Relaxed structures: Sc2YAlN4

The Al and Y atoms of Sc2YAlN4 were arranged in different patterns on the sites that they share. All patterns used one cell of 24 atoms with 6 of these sites, and the atoms and the lattice relaxed.

Sc2YAlN4 (Cmm2), unstable to distortion according to a learned potential, relaxed in PBEsol (VASP) (doubtful: it relaxed to a cell whose proportions differ from the given one's by over 8%):
{"group": "Cmm2", "cell": {"a": 4.518, "b": 13.283, "c": 9.2}, "sites": [["Al", "2a", 0, 0, 0.4723], ["Al", "4e", 0, 0.1696, 0.778], ["N", "2a", 0, 0, 0.2493], ["N", "2a", 0, 0, 0.764], ["N", "2b", 0, 0.5, 0.0056], ["N", "2b", 0, 0.5, 0.4883], ["N", "4e", 0, 0.1512, 0.4859], ["N", "4e", 0, 0.166, 0.9945], ["N", "4e", 0, 0.3201, 0.76], ["N", "4e", 0, 0.3319, 0.2401], ["Sc", "2a", 0, 0, 0.0013], ["Sc", "2b", 0, 0.5, 0.2469], ["Sc", "4e", 0, 0.1657, 0.2452], ["Sc", "4e", 0, 0.3332, 0.0038], ["Y", "2b", 0, 0.5, 0.748], ["Y", "4e", 0, 0.3317, 0.5045]]}

Sc2YAlN4 (Cmm2), unstable to distortion according to a learned potential, relaxed in r2SCAN (VASP):
{"group": "Cmm2", "cell": {"a": 4.532, "b": 13.337, "c": 9.358}, "sites": [["Al", "2a", 0, 0, 0.4633], ["Al", "4e", 0, 0.1709, 0.7847], ["N", "2a", 0, 0, 0.2485], ["N", "2a", 0, 0, 0.7704], ["N", "2b", 0, 0.5, 0.0064], ["N", "2b", 0, 0.5, 0.4871], ["N", "4e", 0, 0.1501, 0.4804], ["N", "4e", 0, 0.1664, 0.9942], ["N", "4e", 0, 0.3192, 0.761], ["N", "4e", 0, 0.332, 0.2388], ["Sc", "2a", 0, 0, 0.0009], ["Sc", "2b", 0, 0.5, 0.2462], ["Sc", "4e", 0, 0.1661, 0.2454], ["Sc", "4e", 0, 0.3337, 0.0051], ["Y", "2b", 0, 0.5, 0.748], ["Y", "4e", 0, 0.3321, 0.5049]]}

Sc2YAlN4 (Cm), unstable to distortion according to a learned potential, relaxed in HSE06 (VASP):
{"group": "Cm", "cell": {"a": 13.44, "b": 4.543, "c": 9.23, "beta": 90.06}, "sites": [["Al", "2a", 0.3346, 0, 0.4724], ["Al", "2a", 0.4792, 0.5, 0.4928], ["Al", "2a", 0.4945, 0, 0.7146], ["N", "2a", 0.0008, 0, 0.7037], ["N", "2a", 0.0011, 0.5, 0.0257], ["N", "2a", 0.0017, 0, 0.2683], ["N", "2a", 0.1474, 0.5, 0.7544], ["N", "2a", 0.1641, 0, 0.0092], ["N", "2a", 0.1675, 0.5, 0.2479], ["N", "2a", 0.1914, 0, 0.4937], ["N", "2a", 0.3352, 0, 0.2558], ["N", "2a", 0.3379, 0.5, 0.0099], ["N", "2a", 0.3388, 0.5, 0.4875], ["N", "2a", 0.352, 0, 0.7675], ["N", "2a", 0.4838, 0, 0.5009], ["Sc", "2a", 0.0008, 0, 0.0244], ["Sc", "2a", 0.1609, 0.5, 0.0067], ["Sc", "2a", 0.1698, 0, 0.2542], ["Sc", "2a", 0.3321, 0.5, 0.2507], ["Sc", "2a", 0.34, 0, 0.0049], ["Sc", "2a", 0.4987, 0, 0.2586], ["Y", "2a", 0.1631, 0, 0.7505], ["Y", "2a", 0.1644, 0.5, 0.4979], ["Y", "2a", 0.3401, 0.5, 0.7478]]}

Sc2YAlN4 (Cm), unstable to distortion according to a learned potential, relaxed in PBEsol (VASP) (doubtful: it relaxed to a cell whose proportions differ from the given one's by over 8%):
{"group": "Cm", "cell": {"a": 13.415, "b": 4.525, "c": 9.137, "beta": 90.05}, "sites": [["Al", "2a", 0.3349, 0, 0.4761], ["Al", "2a", 0.4818, 0.5, 0.4943], ["Al", "2a", 0.4957, 0, 0.724], ["N", "2a", 0.0009, 0, 0.712], ["N", "2a", 0.0009, 0.5, 0.0189], ["N", "2a", 0.0016, 0, 0.2647], ["N", "2a", 0.1491, 0.5, 0.7559], ["N", "2a", 0.1653, 0, 0.009], ["N", "2a", 0.167, 0.5, 0.2466], ["N", "2a", 0.1893, 0, 0.4934], ["N", "2a", 0.3353, 0, 0.2553], ["N", "2a", 0.3376, 0.5, 0.0095], ["N", "2a", 0.3395, 0.5, 0.4884], ["N", "2a", 0.3499, 0, 0.7654], ["N", "2a", 0.4849, 0, 0.5029], ["Sc", "2a", 0.0003, 0, 0.0184], ["Sc", "2a", 0.1616, 0.5, 0.006], ["Sc", "2a", 0.1689, 0, 0.2522], ["Sc", "2a", 0.3326, 0.5, 0.25], ["Sc", "2a", 0.3384, 0, 0.0055], ["Sc", "2a", 0.4983, 0, 0.2559], ["Y", "2a", 0.1629, 0.5, 0.4971], ["Y", "2a", 0.1648, 0, 0.751], ["Y", "2a", 0.3386, 0.5, 0.7474]]}

Sc2YAlN4 (Cm), unstable to distortion according to a learned potential, relaxed in r2SCAN (VASP):
{"group": "Cm", "cell": {"a": 13.477, "b": 4.552, "c": 9.281, "beta": 90.07}, "sites": [["Al", "2a", 0.3347, 0, 0.4702], ["Al", "2a", 0.4785, 0.5, 0.4919], ["Al", "2a", 0.4945, 0, 0.7126], ["N", "2a", 0.0007, 0, 0.7007], ["N", "2a", 0.0013, 0.5, 0.0275], ["N", "2a", 0.0019, 0, 0.2691], ["N", "2a", 0.1459, 0.5, 0.7546], ["N", "2a", 0.1644, 0, 0.0096], ["N", "2a", 0.1676, 0.5, 0.2479], ["N", "2a", 0.1926, 0, 0.494], ["N", "2a", 0.3351, 0, 0.2561], ["N", "2a", 0.338, 0.5, 0.0104], ["N", "2a", 0.3388, 0.5, 0.4868], ["N", "2a", 0.3532, 0, 0.7695], ["N", "2a", 0.4831, 0, 0.5006], ["Sc", "2a", 0.0008, 0, 0.0264], ["Sc", "2a", 0.1607, 0.5, 0.007], ["Sc", "2a", 0.17, 0, 0.2541], ["Sc", "2a", 0.3317, 0.5, 0.2501], ["Sc", "2a", 0.34, 0, 0.0052], ["Sc", "2a", 0.4989, 0, 0.2588], ["Y", "2a", 0.1629, 0, 0.7508], ["Y", "2a", 0.1645, 0.5, 0.4976], ["Y", "2a", 0.3403, 0.5, 0.7482]]}
